Relaxed structures from a DFT study of interstitial B in Cu2O (Pn-3m)

They can include metastable forms and reference structures, such as a clean host or a free molecule. Learned potentials proposed many of the starting structures, and made any amorphous part.

A periodic cell (BCu36O18, charge +3), relaxed in r2SCAN:
55
Lattice="0 -4.2466 -8.4931 -8.4931 0 4.2466 -4.2466 8.4931 0" pbc="T T T"
O -3.22 1.13 -7.455
Cu -4.277 -2.104 -6.359
Cu -2.166 0.064 -6.393
Cu -4.274 2.173 -6.377
Cu -6.378 4.282 -6.333
O -5.384 -1.056 -5.329
O -1.072 -0.961 -5.342
O -9.488 3.185 -5.298
O -5.308 3.221 -5.288
Cu -6.548 -2.059 -4.305
Cu -2.052 -2.057 -4.255
Cu -4.297 -0.016 -4.274
Cu -10.62 2.13 -4.298
Cu -2.15 2.058 -4.253
Cu -8.302 4.2 -4.293
Cu -4.198 4.255 -4.25
Cu -8.478 -0.014 -4.234
Cu -6.37 2.158 -4.234
O -7.566 -3.203 -3.19
O -3.216 1.004 -3.199
O -7.442 1.095 -3.188
B -9.561 5.308 -3.188
O -7.251 5.313 -3.162
Cu -4.201 6.333 -2.156
Cu -8.586 -2.093 -2.149
Cu -4.086 -2.055 -2.07
Cu -2.157 -0.059 -2.15
Cu -6.381 0.044 -2.107
Cu -8.517 2.133 -2.116
Cu -4.236 2.065 -2.105
Cu -10.778 4.184 -2.058
Cu -6.259 4.225 -2.073
O -5.29 -1.04 -1.089
O -9.619 3.154 -1.059
O -5.319 7.367 -1.131
O -5.258 3.119 -1.016
Cu -6.396 6.337 -0.07
Cu -8.473 0.043 -0.016
Cu -4.252 0.011 0.011
Cu -0.096 -0.03 -0.036
Cu -6.333 2.076 0.036
Cu -2.127 2.109 0.044
Cu -8.527 4.216 -0.031
Cu -4.242 4.248 0.011
Cu -10.579 6.415 0.019
O -7.459 5.296 0.998
O -7.42 1.046 1.103
O -3.209 1.069 1.102
O -11.597 5.285 1.052
Cu -6.344 -0.045 2.118
Cu -10.558 4.222 2.135
Cu -6.409 4.238 2.066
Cu -8.484 6.356 2.095
Cu -8.489 2.095 2.159
O -9.543 3.148 3.223

A periodic cell (BCu36O18, charge +1), relaxed in r2SCAN:
55
Lattice="0 -4.2466 -8.4931 -8.4931 0 4.2466 -4.2466 8.4931 0" pbc="T T T"
O -3.209 1.126 -7.435
Cu -0.674 -2.314 -6.556
Cu -4.339 -1.911 -6.479
Cu -4.28 2.2 -6.404
Cu -2.16 0.08 -6.338
Cu -6.612 4.228 -6.314
O -5.243 -0.644 -5.518
O -5.386 3.227 -5.357
O -1.019 -0.959 -5.327
O -9.515 3.189 -5.255
Cu -5.832 -1.887 -4.324
Cu -8.567 -0.062 -4.306
Cu -4.225 0.219 -4.261
Cu -6.386 2.116 -4.289
Cu -8.3 4.15 -4.256
Cu -4.277 4.244 -4.314
Cu -2.032 -2.028 -4.234
Cu -10.542 2.077 -4.228
Cu -2.122 1.966 -4.059
O -7.379 0.92 -3.314
O -10.678 5.221 -3.269
O -7.29 5.309 -3.24
B -7.709 -3.218 -3.105
O -3.23 1.023 -2.956
Cu -6.286 -0.078 -2.239
Cu -4.128 6.39 -2.172
Cu -2.071 -0.085 -2.058
Cu -8.372 1.855 -2.091
Cu -10.024 3.952 -2.102
Cu -6.322 4.237 -2.12
Cu -8.296 6.391 -2.141
Cu -4.329 2.12 -1.994
O -5.274 -1.148 -1.156
O -5.391 3.185 -0.959
O -5.133 7.421 -1.042
O -9.382 2.785 -0.867
Cu -6.347 6.376 -0.135
Cu -4.387 -0.03 -0.011
Cu -2.412 2.16 0.007
Cu -8.489 4.103 0.046
Cu -4.28 4.306 -0.003
Cu -10.568 6.349 -0.036
Cu -8.457 -0.011 0.097
Cu -6.439 2.126 0.12
Cu -0.728 0.256 0.253
O -7.571 5.447 0.873
O -11.67 5.284 0.958
O -3.416 1.053 1.105
O -7.465 1.066 1.224
Cu -6.476 4.478 1.968
Cu -10.688 4.247 2.105
Cu -8.566 6.415 2.061
Cu -6.322 -0.008 2.16
Cu -8.607 2.1 2.228
O -9.737 3.151 3.224

A periodic cell (BCu36O18, charge -1), relaxed in r2SCAN:
55
Lattice="0 -4.2466 -8.4931 -8.4931 0 4.2466 -4.2466 8.4931 0" pbc="T T T"
O -3.091 1.188 -7.446
Cu -3.987 -2.13 -6.504
Cu -2.09 0.01 -6.438
Cu -6.17 0.202 -6.425
Cu -6.249 4.124 -6.371
Cu -4.15 2.228 -6.346
O -4.8 -0.756 -5.634
O -1.167 -1.193 -5.383
O -9.689 3.425 -5.406
O -5.215 3.181 -5.175
Cu -6.181 -1.853 -4.926
Cu -6.454 2.135 -4.306
Cu -10.711 2.382 -4.281
Cu -8.543 4.352 -4.321
Cu -2.185 -2.183 -4.213
Cu -4.088 0.118 -4.212
Cu -4.138 4.312 -4.208
Cu -8.146 -0.751 -4.141
Cu -2.151 2.058 -4.087
B -7.604 -2.94 -3.928
O -7.692 1.053 -3.509
O -7.527 5.299 -3.127
O -3.252 1.146 -2.957
O -6.859 -3.024 -2.752
Cu -6.527 0.175 -2.359
Cu -4.314 -1.971 -2.2
Cu -8.555 1.996 -2.217
Cu -4.351 6.27 -2.173
Cu -2.26 -0.115 -2.057
Cu -4.331 2.224 -1.957
Cu -6.491 4.251 -2.025
Cu -8.289 -2.142 -1.911
Cu -10.443 4.045 -1.86
O -5.432 -0.836 -1.262
O -5.611 7.07 -1.127
O -9.414 2.912 -0.88
O -5.392 3.288 -0.911
Cu -8.665 -0.041 -0.092
Cu -4.344 0.029 -0.061
Cu -2.195 2.063 -0.074
Cu -4.59 8.333 -0.113
Cu -6.527 2.168 0.006
Cu -4.172 4.34 0.01
Cu -10.595 6.626 -0.035
Cu -6.656 6.185 0.064
Cu -8.51 4.131 0.151
O -7.72 1.134 0.933
O -3.103 0.851 1.014
O -11.586 5.479 1.006
O -7.633 5.253 1.301
Cu -6.499 0.182 1.957
Cu -10.696 4.326 2.128
Cu -8.653 6.512 2.137
Cu -8.358 1.744 2.709
O -9.718 3.217 3.142

A periodic cell (BCu36O18, atomic moments summing to 0.9 μB), relaxed in r2SCAN:
55
Lattice="0 -4.2466 -8.4931 -8.4931 0 4.2466 -4.2466 8.4931 0" pbc="T T T"
O -3.308 1.185 -7.412
Cu -0.595 -2.198 -6.654
Cu -4.32 -1.954 -6.506
Cu -2.21 0.127 -6.368
Cu -4.384 2.259 -6.339
Cu -6.579 4.254 -6.32
O -5.247 -0.71 -5.519
O -1.05 -0.903 -5.366
O -9.5 3.17 -5.198
O -5.424 3.311 -5.222
Cu -3.743 4.443 -5.101
Cu -5.912 -1.997 -4.422
Cu -2.065 -1.967 -4.264
Cu -8.564 -0.066 -4.303
Cu -4.255 0.173 -4.25
Cu -10.586 2.083 -4.203
Cu -6.386 2.136 -4.217
Cu -8.273 4.162 -4.224
Cu -2.099 1.977 -4.095
O -7.343 0.861 -3.289
O -10.703 5.148 -3.334
O -3.424 5.179 -3.314
O -7.262 5.353 -3.224
O -3.246 1.05 -3.001
B -11.882 5.001 -2.713
Cu -6.296 -0.156 -2.172
Cu -4.228 6.382 -2.192
Cu -2.09 -0.051 -2.069
Cu -8.31 1.848 -2.08
Cu -9.993 3.959 -2.059
Cu -6.362 4.247 -2.071
Cu -8.342 6.33 -2.089
Cu -4.363 2.063 -1.962
O -5.333 -1.257 -1.06
O -5.126 7.496 -1.041
O -5.421 3.154 -0.941
O -9.279 2.787 -0.832
Cu -6.32 6.455 -0.103
Cu -4.407 -0.088 0.015
Cu -2.357 2.2 -0.024
Cu -4.322 4.309 0.006
Cu -10.685 6.235 0.033
Cu -8.47 -0.019 0.094
Cu -8.418 4.142 0.063
Cu -0.586 0.401 0.181
Cu -6.454 2.085 0.153
O -7.527 5.495 0.905
O -3.385 1.044 1.038
O -7.476 1.021 1.261
Cu -10.824 4.239 2.044
Cu -6.44 4.502 1.992
Cu -8.543 6.439 2.09
Cu -6.326 -0.03 2.225
Cu -8.606 2.1 2.238
O -9.746 3.247 3.135

A periodic cell (BCu36O18, charge +2, atomic moments summing to 1 μB), relaxed in r2SCAN:
55
Lattice="0 -4.2466 -8.4931 -8.4931 0 4.2466 -4.2466 8.4931 0" pbc="T T T"
O -3.22 1.134 -7.459
Cu -4.275 -2.101 -6.359
Cu -2.167 0.067 -6.397
Cu -4.273 2.172 -6.375
Cu -6.38 4.281 -6.331
O -5.385 -1.055 -5.328
O -1.072 -0.957 -5.345
O -9.487 3.185 -5.302
O -5.309 3.221 -5.288
Cu -6.558 -2.056 -4.306
Cu -2.041 -2.058 -4.251
Cu -4.296 -0.014 -4.276
Cu -10.617 2.136 -4.296
Cu -2.152 2.063 -4.252
Cu -8.297 4.196 -4.292
Cu -8.477 -0.015 -4.236
Cu -6.371 2.158 -4.235
Cu -4.196 4.253 -4.248
O -7.573 -3.204 -3.19
O -3.215 1.003 -3.198
O -7.442 1.094 -3.19
B -9.563 5.306 -3.187
O -7.248 5.315 -3.162
Cu -8.589 -2.092 -2.15
Cu -2.155 -0.061 -2.152
Cu -4.2 6.33 -2.158
Cu -4.084 -2.054 -2.067
Cu -6.381 0.044 -2.11
Cu -8.516 2.127 -2.111
Cu -4.236 2.064 -2.104
Cu -10.789 4.182 -2.052
Cu -6.254 4.226 -2.075
O -5.292 -1.038 -1.089
O -9.617 3.155 -1.06
O -5.318 7.366 -1.134
O -5.259 3.117 -1.015
Cu -6.393 6.336 -0.072
Cu -8.476 0.042 -0.012
Cu -4.252 0.012 0.01
Cu -0.102 -0.029 -0.035
Cu -6.336 2.076 0.037
Cu -2.131 2.106 0.044
Cu -8.525 4.211 -0.027
Cu -4.241 4.249 0.009
Cu -10.577 6.412 0.014
O -11.595 5.285 1.05
O -7.457 5.297 0.996
O -7.42 1.046 1.106
O -3.211 1.066 1.105
Cu -6.345 -0.045 2.12
Cu -10.556 4.222 2.134
Cu -6.409 4.242 2.068
Cu -8.484 6.355 2.093
Cu -8.487 2.098 2.159
O -9.544 3.146 3.225

A periodic cell (BCu36O18, charge -1), relaxed in r2SCAN:
55
Lattice="0 -4.2466 -8.4931 -8.4931 0 4.2466 -4.2466 8.4931 0" pbc="T T T"
O -3.261 1.513 -7.777
Cu -4.289 2.499 -6.591
Cu -2.494 0.414 -6.542
Cu -4.436 -2.201 -6.298
Cu -6.351 4.357 -6.349
O -9.221 3.153 -5.623
O -1.717 -0.608 -5.26
O -5.334 3.24 -5.255
O -5.651 -1.296 -5.22
Cu -10.394 2.292 -4.493
Cu -8.226 4.204 -4.404
Cu -6.121 -2.88 -4.259
Cu -2.317 2.127 -4.269
Cu -2.432 -1.963 -4.218
Cu -4.564 -0.165 -4.241
Cu -8.491 0.054 -4.208
Cu -6.365 2.1 -4.239
Cu -4.228 4.135 -4.044
O -3.462 1.022 -3.333
O -7.407 1.06 -3.117
O -7.223 5.171 -3.119
B -11.737 5.016 -2.936
Cu -9.919 4.111 -2.568
Cu -2.315 0.006 -2.297
Cu -4.154 6.404 -2.25
Cu -8.407 6.279 -2.163
Cu -6.312 0.022 -2.056
Cu -4.323 2.078 -2.105
Cu -6.124 4.178 -2.051
Cu -8.473 2.053 -1.984
O -11.841 5.541 -1.715
Cu -9.003 -1.828 -1.624
O -5.304 7.54 -1.367
O -5.202 -1.095 -1.104
O -9.59 3.122 -0.966
O -5.224 3.082 -0.861
Cu -6.222 6.39 -0.253
Cu -0.165 0.11 -0.059
Cu -4.207 4.399 -0.084
Cu -4.191 0.024 -0.034
Cu -8.847 0.175 0
Cu -8.402 4.181 -0.047
Cu -10.41 6.297 0.04
Cu -6.409 2.035 0.086
Cu -2.098 2.163 0.077
O -7.142 5.213 0.825
O -7.512 0.909 1.052
O -3.241 1.146 1.098
O -11.532 5.255 1.102
Cu -8.245 6.273 1.836
Cu -6.278 -0.135 1.958
Cu -6.403 4.091 2.066
Cu -8.461 2 2.196
Cu -10.482 4.213 2.167
O -9.459 3.141 3.246

A periodic cell (BCu36O18, charge +1), relaxed in HSE06:
55
Lattice="0 -4.2466 -8.4931 -8.4931 0 4.2466 -4.2466 8.4931 0" pbc="T T T"
O -3.21 1.135 -7.433
Cu -0.65 -2.287 -6.549
Cu -4.29 -1.946 -6.475
Cu -2.147 0.092 -6.351
Cu -4.277 2.214 -6.404
Cu -6.593 4.215 -6.322
O -5.211 -0.678 -5.536
O -5.379 3.233 -5.351
O -1.047 -0.959 -5.311
O -9.515 3.187 -5.252
Cu -5.886 -1.899 -4.376
Cu -8.542 -0.069 -4.294
Cu -4.212 0.187 -4.271
Cu -6.37 2.113 -4.285
Cu -8.332 4.183 -4.257
Cu -4.271 4.254 -4.312
Cu -2.071 -2.032 -4.235
Cu -10.583 2.116 -4.234
Cu -2.115 1.973 -4.069
O -7.373 0.932 -3.304
O -10.688 5.231 -3.253
O -7.318 5.316 -3.222
B -7.696 -3.203 -3.117
O -3.241 1.039 -2.985
Cu -6.327 -0.084 -2.208
Cu -4.159 6.375 -2.16
Cu -2.101 -0.071 -2.077
Cu -8.357 1.87 -2.082
Cu -10.074 3.96 -2.056
Cu -6.342 4.24 -2.113
Cu -8.345 6.379 -2.13
Cu -4.334 2.131 -2.014
O -5.297 -1.141 -1.136
O -5.192 7.417 -1.06
O -5.384 3.194 -0.967
O -9.366 2.796 -0.862
Cu -10.6 6.322 -0.063
Cu -6.374 6.381 -0.109
Cu -4.36 -0.034 -0.019
Cu -2.377 2.163 -0.02
Cu -4.284 4.314 0.003
Cu -8.44 -0.013 0.078
Cu -6.42 2.115 0.108
Cu -8.476 4.108 0.052
Cu -0.691 0.239 0.233
O -7.565 5.432 0.908
O -11.675 5.282 0.979
O -3.357 1.048 1.076
O -7.443 1.054 1.21
Cu -6.448 4.467 1.974
Cu -10.679 4.234 2.104
Cu -8.563 6.402 2.081
Cu -6.339 -0.007 2.196
Cu -8.559 2.094 2.227
O -9.697 3.151 3.213

A periodic cell (BCu36O18, net moment 1 μB), relaxed in HSE06:
55
Lattice="0 -4.2466 -8.4931 -8.4931 0 4.2466 -4.2466 8.4931 0" pbc="T T T"
Cu -0.55 -3.872 -8.304
O -3.301 1.172 -7.427
Cu -0.57 -2.173 -6.627
Cu -4.279 -1.978 -6.485
Cu -2.208 0.134 -6.369
Cu -4.373 2.235 -6.357
Cu -6.555 4.251 -6.331
O -5.232 -0.743 -5.523
O -1.081 -0.896 -5.342
O -5.436 3.26 -5.251
O -9.504 3.166 -5.204
Cu -3.811 4.458 -5.068
Cu -5.956 -1.995 -4.429
Cu -2.075 -2.002 -4.267
Cu -8.549 -0.071 -4.302
Cu -4.244 0.152 -4.264
Cu -10.623 2.116 -4.213
Cu -6.382 2.097 -4.228
Cu -8.302 4.183 -4.23
Cu -2.104 1.995 -4.096
O -7.35 0.858 -3.274
O -10.713 5.152 -3.313
O -7.289 5.35 -3.213
O -3.251 1.056 -3.024
B -11.864 5.036 -2.687
Cu -6.328 -0.17 -2.157
Cu -4.25 6.376 -2.17
Cu -2.108 -0.026 -2.071
Cu -8.314 1.848 -2.074
Cu -6.344 4.24 -2.104
Cu -8.367 6.344 -2.094
Cu -4.352 2.099 -2.007
Cu -10.023 3.95 -2.043
O -5.326 -1.225 -1.047
O -5.411 3.157 -0.961
O -5.178 7.493 -1.042
O -9.283 2.793 -0.836
Cu -6.344 6.449 -0.078
Cu -4.367 -0.068 0.004
Cu -2.32 2.193 -0.039
Cu -4.325 4.304 0.004
Cu -10.693 6.271 0.024
Cu -8.469 -0.004 0.089
Cu -6.431 2.079 0.136
Cu -8.426 4.137 0.066
O -7.528 5.466 0.928
O -3.337 1.055 1.028
O -11.885 5.215 0.953
O -7.459 1.028 1.251
Cu -10.797 4.252 2.045
Cu -6.432 4.468 1.994
Cu -8.548 6.414 2.103
Cu -6.341 -0.03 2.239
Cu -8.576 2.118 2.231
O -9.726 3.245 3.134

A periodic cell (BCu36O18, charge -1), relaxed in HSE06:
55
Lattice="0 -4.2466 -8.4931 -8.4931 0 4.2466 -4.2466 8.4931 0" pbc="T T T"
O -3.131 1.242 -7.548
Cu -4.002 -2.048 -6.528
Cu -2.163 0.134 -6.452
Cu -4.204 2.27 -6.469
Cu -6.204 0.044 -6.381
Cu -6.301 4.227 -6.443
O -4.811 -0.769 -5.519
O -9.587 3.319 -5.522
O -5.276 3.219 -5.317
O -1.352 -0.955 -5.217
Cu -6.032 -1.944 -4.668
Cu -8.524 -0.05 -4.393
Cu -10.651 2.337 -4.395
Cu -8.589 4.297 -4.353
Cu -6.342 2.116 -4.326
Cu -2.298 -2.141 -4.184
Cu -4.076 0.22 -4.197
Cu -4.277 4.279 -4.207
B -7.447 -3.123 -3.858
O -7.395 0.984 -3.355
O -7.551 5.206 -3.162
O -3.185 1.255 -2.994
O -7.269 -2.982 -2.504
Cu -4.338 -2.152 -2.152
Cu -6.364 -0.02 -2.232
Cu -8.424 1.982 -2.234
Cu -4.422 6.271 -2.179
Cu -2.284 -0.048 -2.082
Cu -6.462 4.201 -2.084
Cu -4.307 2.259 -1.98
Cu -8.624 -2.006 -1.795
Cu -10.511 4.165 -1.829
O -5.685 7.11 -1.174
O -5.353 -1.037 -1.104
O -9.422 2.946 -1.056
O -5.391 3.264 -0.925
Cu -4.443 8.205 -0.234
Cu -2.076 2.096 -0.099
Cu -4.292 0.007 -0.043
Cu -8.691 0.06 0.035
Cu -6.472 2.148 0.046
Cu -4.221 4.344 0.001
Cu -6.624 6.154 0.041
Cu -10.64 6.467 0.037
Cu -10.577 2.118 0.086
Cu -8.503 4.068 0.062
O -3.108 0.984 0.948
O -7.659 1.175 1.016
O -11.699 5.372 1.054
O -7.558 5.122 1.217
Cu -6.481 0.104 1.949
Cu -10.65 4.268 2.063
Cu -8.566 6.343 2.108
Cu -8.147 1.81 2.892
O -9.597 3.162 3.028

A periodic cell (BCu36O18, charge +3), relaxed in HSE06:
55
Lattice="0 -4.2466 -8.4931 -8.4931 0 4.2466 -4.2466 8.4931 0" pbc="T T T"
O -3.188 1.038 -7.396
Cu -4.24 2.116 -6.367
Cu -6.355 4.269 -6.365
Cu -4.217 -2.141 -6.311
Cu -6.274 -0.084 -6.318
Cu -2.11 0.004 -6.337
O -9.685 3.045 -5.47
O -1.09 -1.073 -5.258
O -5.293 3.206 -5.34
O -5.265 -1.138 -5.172
Cu -8.301 3.906 -4.601
Cu -8.469 -0.011 -4.258
Cu -10.687 2.041 -4.311
Cu -6.349 2.164 -4.276
Cu -2.221 -2.101 -4.214
Cu -4.205 0.02 -4.198
Cu -4.265 4.244 -4.237
Cu -6.317 -2.212 -4.15
O -7.551 -3.203 -3.206
O -7.427 1.112 -3.247
O -3.138 1.147 -3.223
B -9.028 5.291 -3.182
O -7.696 5.284 -3.18
Cu -2.16 0.015 -2.169
Cu -8.484 2.165 -2.183
Cu -10.575 4.324 -2.22
Cu -4.333 6.306 -2.154
Cu -8.587 -2.135 -2.131
Cu -6.437 0.096 -2.091
Cu -4.214 2.167 -2.134
Cu -6.436 4.245 -2.104
Cu -4.047 -1.785 -1.795
O -9.529 3.29 -1.153
O -5.299 3.205 -1.077
O -5.402 7.394 -1.125
O -5.457 -0.95 -0.952
Cu -10.549 2.189 -0.06
Cu -8.522 0.039 -0.004
Cu -0.107 -0.022 -0.046
Cu -6.347 2.148 -0.007
Cu -2.083 2.113 0.04
Cu -8.436 4.245 -0.005
Cu -4.241 4.229 0.022
Cu -6.38 6.309 -0.031
Cu -4.355 0.1 0.084
Cu -10.708 6.393 0.065
O -7.45 1.116 1.03
O -3.168 1.077 1.092
O -7.333 5.224 1.09
O -11.705 5.253 1.095
Cu -6.452 -0.041 2.035
Cu -8.55 6.228 2.036
Cu -8.487 2.141 2.12
Cu -10.599 4.21 2.138
O -9.534 3.158 3.208

A periodic cell (BCu36O18, charge +2, net moment 1 μB), relaxed in HSE06:
55
Lattice="0 -4.2466 -8.4931 -8.4931 0 4.2466 -4.2466 8.4931 0" pbc="T T T"
O -3.221 1.138 -7.462
Cu -4.278 -2.106 -6.363
Cu -2.167 0.075 -6.399
Cu -4.274 2.163 -6.373
Cu -6.38 4.272 -6.338
O -5.386 -1.072 -5.31
O -1.079 -0.954 -5.34
O -9.484 3.201 -5.286
O -5.308 3.221 -5.289
Cu -6.557 -2.067 -4.303
Cu -2.048 -2.066 -4.257
Cu -4.29 -0.014 -4.273
Cu -10.614 2.143 -4.284
Cu -8.299 4.196 -4.288
Cu -8.49 -0.003 -4.238
Cu -2.148 2.084 -4.25
Cu -6.366 2.152 -4.237
Cu -4.208 4.254 -4.242
O -7.552 -3.199 -3.183
O -3.209 1.01 -3.2
O -7.436 1.087 -3.197
B -9.565 5.304 -3.188
O -7.283 5.31 -3.165
Cu -2.147 -0.052 -2.155
Cu -4.2 6.327 -2.162
Cu -8.58 -2.078 -2.137
Cu -6.378 0.035 -2.119
Cu -8.511 2.117 -2.12
Cu -4.231 2.069 -2.104
Cu -10.791 4.183 -2.058
Cu -6.261 4.215 -2.083
Cu -8.332 6.43 -2.075
O -5.284 -1.057 -1.106
O -9.611 3.173 -1.08
O -5.321 7.364 -1.135
O -5.263 3.116 -1.013
Cu -6.388 6.337 -0.061
Cu -8.477 0.038 -0.004
Cu -4.257 0.009 0.003
Cu -0.09 -0.034 -0.037
Cu -6.351 2.078 0.035
Cu -2.132 2.11 0.041
Cu -8.522 4.216 -0.02
Cu -4.236 4.244 0.01
Cu -10.576 6.396 0
O -11.596 5.285 1.042
O -7.455 5.303 1.007
O -7.421 1.043 1.112
O -3.208 1.06 1.102
Cu -6.34 -0.037 2.126
Cu -10.565 4.226 2.14
Cu -6.406 4.244 2.081
Cu -8.486 6.365 2.099
Cu -8.489 2.103 2.154
O -9.54 3.149 3.224

A periodic cell (BCu36O18, charge -1), relaxed in HSE06:
55
Lattice="0 -4.2466 -8.4931 -8.4931 0 4.2466 -4.2466 8.4931 0" pbc="T T T"
O -3.293 1.432 -7.723
Cu -2.455 0.377 -6.502
Cu -4.33 2.378 -6.529
Cu -4.334 -2.151 -6.356
Cu -6.356 4.306 -6.378
O -9.284 3.14 -5.537
O -5.517 -1.242 -5.276
O -5.375 3.203 -5.261
O -1.634 -0.576 -5.197
Cu -10.499 2.304 -4.446
Cu -8.248 4.159 -4.352
Cu -4.478 -0.082 -4.29
Cu -2.27 2.16 -4.285
Cu -6.038 -2.716 -4.188
Cu -2.339 -1.966 -4.203
Cu -8.452 -0.036 -4.195
Cu -6.376 2.06 -4.231
Cu -4.276 4.19 -4.139
O -3.425 1.093 -3.326
O -7.24 5.194 -3.151
O -7.376 0.974 -3.123
B -11.769 5.049 -3.033
Cu -9.971 4.178 -2.494
Cu -2.314 0.053 -2.291
Cu -4.222 6.393 -2.27
Cu -8.412 6.28 -2.157
Cu -6.309 -0.077 -2.062
Cu -8.432 2.036 -2.062
Cu -4.31 2.1 -2.098
Cu -6.223 4.149 -2.065
O -11.904 5.499 -1.802
Cu -8.956 -1.758 -1.672
O -5.389 7.485 -1.375
O -5.191 -1.12 -1.051
O -9.518 3.087 -1.01
O -5.266 3.093 -0.905
Cu -6.297 6.381 -0.222
Cu -0.189 0.034 -0.117
Cu -4.239 4.357 -0.073
Cu -4.176 0.009 -0.012
Cu -2.076 2.16 0.032
Cu -8.396 4.167 -0.044
Cu -10.485 6.302 0.029
Cu -8.757 0.177 0.054
Cu -6.381 2.029 0.085
O -7.216 5.233 0.884
O -7.461 0.948 1.102
O -3.187 1.136 1.069
O -11.6 5.258 1.079
Cu -8.279 6.294 1.916
Cu -6.268 -0.109 2.017
Cu -6.364 4.139 2.072
Cu -10.538 4.222 2.133
Cu -8.45 2.049 2.193
O -9.484 3.182 3.204

A periodic cell (BCu36O18, charge +1), relaxed in DD-RSH-CAM:
55
Lattice="0 -4.2466 -8.4931 -8.4931 0 4.2466 -4.2466 8.4931 0" pbc="T T T"
O -3.209 1.148 -7.441
Cu -0.651 -2.263 -6.528
Cu -4.261 -1.956 -6.485
Cu -4.277 2.218 -6.41
Cu -2.156 0.116 -6.343
Cu -6.58 4.215 -6.325
O -5.185 -0.693 -5.544
O -5.373 3.235 -5.352
O -1.091 -0.943 -5.28
O -9.517 3.185 -5.259
Cu -5.892 -1.905 -4.39
Cu -8.527 -0.073 -4.286
Cu -4.21 0.188 -4.276
Cu -6.364 2.106 -4.29
Cu -8.351 4.19 -4.26
Cu -4.269 4.254 -4.313
Cu -2.104 -2.034 -4.22
Cu -10.6 2.135 -4.243
Cu -2.103 1.985 -4.07
O -7.366 0.932 -3.299
O -10.696 5.228 -3.251
O -7.342 5.307 -3.208
B -7.686 -3.202 -3.116
O -3.245 1.057 -3.001
Cu -6.341 -0.093 -2.199
Cu -4.179 6.364 -2.167
Cu -2.126 -0.067 -2.092
Cu -8.346 1.867 -2.076
Cu -6.351 4.237 -2.108
Cu -8.376 6.369 -2.124
Cu -4.332 2.139 -2.021
Cu -10.076 3.957 -2.047
O -5.31 -1.138 -1.125
O -5.237 7.4 -1.084
O -5.376 3.198 -0.97
O -9.346 2.799 -0.857
Cu -10.618 6.316 -0.073
Cu -6.394 6.37 -0.107
Cu -4.344 -0.034 -0.024
Cu -2.351 2.167 -0.036
Cu -4.282 4.32 0.003
Cu -8.453 0 0.084
Cu -6.404 2.115 0.107
Cu -8.462 4.107 0.06
Cu -0.698 0.224 0.215
O -7.557 5.418 0.934
O -11.674 5.276 0.982
O -3.32 1.049 1.058
O -7.429 1.054 1.209
Cu -6.424 4.458 1.982
Cu -10.666 4.23 2.099
Cu -8.562 6.396 2.085
Cu -6.347 -0.005 2.21
Cu -8.539 2.092 2.228
O -9.672 3.154 3.208

A periodic cell (BCu36O18, net moment 1 μB), relaxed in DD-RSH-CAM:
55
Lattice="0 -4.2466 -8.4931 -8.4931 0 4.2466 -4.2466 8.4931 0" pbc="T T T"
Cu -0.521 -3.876 -8.323
O -3.284 1.177 -7.419
Cu -0.584 -2.14 -6.613
Cu -4.262 -1.995 -6.486
Cu -2.206 0.134 -6.358
Cu -4.374 2.223 -6.367
Cu -6.551 4.241 -6.356
O -5.213 -0.772 -5.521
O -1.123 -0.891 -5.292
O -5.458 3.225 -5.279
O -9.525 3.171 -5.229
Cu -3.864 4.464 -5.012
Cu -5.994 -1.998 -4.434
Cu -2.109 -2.027 -4.256
Cu -8.541 -0.076 -4.302
Cu -4.247 0.146 -4.265
Cu -8.336 4.192 -4.255
Cu -10.631 2.13 -4.219
Cu -6.402 2.078 -4.243
Cu -2.096 1.999 -4.099
O -7.36 0.857 -3.267
O -10.732 5.144 -3.301
O -7.333 5.332 -3.211
O -3.257 1.068 -3.038
B -11.836 5.08 -2.636
Cu -6.342 -0.171 -2.154
Cu -2.142 -0.018 -2.062
Cu -8.315 1.837 -2.057
Cu -6.343 4.239 -2.128
Cu -8.393 6.338 -2.096
Cu -4.263 6.378 -2.149
Cu -4.335 2.127 -2.029
Cu -10.017 3.921 -2.046
O -5.227 7.476 -1.05
O -5.328 -1.212 -1.049
O -5.388 3.179 -0.984
O -9.262 2.792 -0.821
Cu -6.37 6.446 -0.059
Cu -4.346 -0.06 -0.011
Cu -2.265 2.186 -0.047
Cu -4.298 4.309 -0.003
Cu -10.689 6.293 0.025
Cu -8.468 -0.001 0.09
Cu -6.399 2.082 0.102
Cu -8.425 4.138 0.083
O -3.309 1.07 1.001
O -11.848 5.252 0.988
O -7.519 5.443 0.962
O -7.434 1.041 1.218
Cu -6.415 4.444 2.014
Cu -10.767 4.269 2.062
Cu -8.557 6.401 2.107
Cu -6.355 -0.027 2.22
Cu -8.54 2.12 2.209
O -9.695 3.234 3.119

A periodic cell (BCu36O18, charge -1), relaxed in DD-RSH-CAM:
55
Lattice="0 -4.2466 -8.4931 -8.4931 0 4.2466 -4.2466 8.4931 0" pbc="T T T"
O -3.167 1.234 -7.534
Cu -4.003 -2.036 -6.545
Cu -4.237 2.261 -6.458
Cu -6.321 4.239 -6.456
Cu -6.2 0.057 -6.388
Cu -2.176 0.148 -6.437
O -4.817 -0.774 -5.532
O -9.584 3.277 -5.479
O -5.323 3.211 -5.326
O -1.318 -0.921 -5.216
Cu -6.037 -1.919 -4.635
Cu -10.654 2.297 -4.369
Cu -8.482 -0.074 -4.345
Cu -6.372 2.115 -4.309
Cu -8.591 4.283 -4.341
Cu -2.296 -2.107 -4.206
Cu -4.08 0.226 -4.225
Cu -4.295 4.248 -4.231
B -7.473 -3.12 -3.829
O -7.413 0.995 -3.319
O -7.56 5.241 -3.195
O -3.213 1.25 -3.001
O -7.307 -3.055 -2.49
Cu -4.35 -2.145 -2.165
Cu -6.371 -0.025 -2.213
Cu -8.42 1.993 -2.19
Cu -4.404 6.248 -2.227
Cu -2.287 -0.047 -2.115
Cu -6.485 4.225 -2.113
Cu -4.33 2.259 -1.994
Cu -8.607 -1.995 -1.789
Cu -10.491 4.143 -1.812
O -5.678 7.093 -1.252
O -5.349 -1.044 -1.095
O -9.403 2.951 -0.999
O -5.413 3.282 -0.961
Cu -4.484 8.202 -0.261
Cu -4.276 0.006 -0.055
Cu -2.078 2.12 -0.107
Cu -8.654 0.076 0.044
Cu -6.452 2.157 0.038
Cu -4.251 4.351 -0.01
Cu -6.6 6.171 -0.006
Cu -10.627 6.434 0.024
Cu -10.559 2.114 0.133
Cu -8.478 4.069 0.115
O -3.109 1.006 0.929
O -7.582 1.146 1.029
O -11.696 5.329 1.015
O -7.518 5.173 1.202
Cu -6.446 0.07 1.983
Cu -10.651 4.27 2.067
Cu -8.545 6.346 2.12
Cu -8.158 1.819 2.859
O -9.591 3.206 3.062
